Relaxed structures: HfZrCu

In HfZrCu, every Hf atom was replaced by Ti or Ta. Each began in the structure of HfZrCu, and the atoms and the lattice relaxed within its symmetry.

TiZrCu (I4mm), relaxed in PBEsol:
{"group": "I4mm", "cell": {"a": 3.051, "c": 10.787}, "sites": [["Cu", "2a", 0, 0, 0.9855], ["Ti", "2a", 0, 0, 0.3505], ["Zr", "2a", 0, 0, 0.664]]}

TiZrCu (I4mm), held on the lattice of HfZrCu, relaxed in PBEsol:
{"group": "I4mm", "cell": {"a": 3.159, "c": 11.056}, "sites": [["Cu", "2a", 0, 0, 0.9842], ["Ti", "2a", 0, 0, 0.3504], ["Zr", "2a", 0, 0, 0.6654]]}
